Computed properties of Ti2PdCu (P4/mmm)

Ti2PdCu was built from Sc2PdCu (P4/mmm) by replacing Sc by Ti.

Method
r2SCAN: meta-GGA DFT (our DFT code), gave the structure
HSE06: hybrid DFT (our DFT code), relaxed for itself
PBEsol: plane-wave DFT (our DFT code), relaxed for itself

Computing times, on virtual CPUs of a shared AMD EPYC server
Method | k-points | One run
r2SCAN (our DFT code) | 11×11×6 | 27 s on 1 CPU
PBEsol (our DFT code) | 11×11×6 | 20 s on 1 CPU
MGGAC (VASP) | 11×11×6 | not given
r2SCAN+rVV10 (VASP) | 11×11×6 | not given
HSE06 (our DFT code) | 9×9×5 | 42 s on 2 CPUs
RPA@r2SCAN (VASP) | n/a | not given
One run is the wall time to compute the 4-atom cell from scratch, at fixed geometry with those k-points, plus any analysis of its bands, orbitals and charges, which differs between methods. The RPA's time for a cell covers about twenty starts of its program, on the primitive cell and several k-meshes, which count as one run.

A machine-learned potential finds that this structure, once disturbed, distorts and gains at least 29 meV per atom. HSE06 tends to make a metal's bands too wide and its moments too large, so a GGA is often nearer to measurement. The density of states is a broadened average over interpolated bands, and can be 20% or more from the value at the Fermi level itself.

Structure
The crystal is tetragonal (P4/mmm). Its primitive cell in JSON:
{"lattice_angstrom": [[3.1492, 0.0, 0.0], [0.0, 3.1492, 0.0], [0.0, 0.0, 6.0231]], "species": ["Ti", "Ti", "Cu", "Pd"], "fractional": [[0.0, 0.0, 0.2615], [0.0, 0.0, 0.7385], [0.5, 0.5, 0.5], [0.5, 0.5, 0.0]]}

Properties
Property | Method and value
Formation energy (eV/atom) | r2SCAN gives −0.271, HSE06 gives −0.253, PBEsol gives −0.283
Volume per atom (Å³) | r2SCAN gives 14.93, HSE06 gives 14.98, PBEsol gives 14.63
Bulk modulus (GPa) | HSE06 gives 157, PBEsol gives 158
Density of states at E_F (states/eV per atom) | r2SCAN gives 1.30, HSE06 gives 0.73, PBEsol gives 1.33
Shear modulus (GPa) | HSE06 gives 46
Debye temperature from elasticity (K) | HSE06 gives 338

It has no band gap in r2SCAN, and the states at the Fermi level are mainly Ti d. It has none in HSE06 either.

Stability
At 0 K, r2SCAN finds no imaginary vibration at the zone centre, though HSE06 finds it unstable, with imaginary vibration at the zone centre (down to 68i cm⁻¹). The RPA's numerical error is about 5 meV per atom in a crystal with a clear gap and 15 in one without, or at times three times that, so it doesn't resolve smaller differences. In RPA@r2SCAN (VASP), at the r2SCAN geometry, this crystal's formation energy from the elements is −0.283 eV/atom.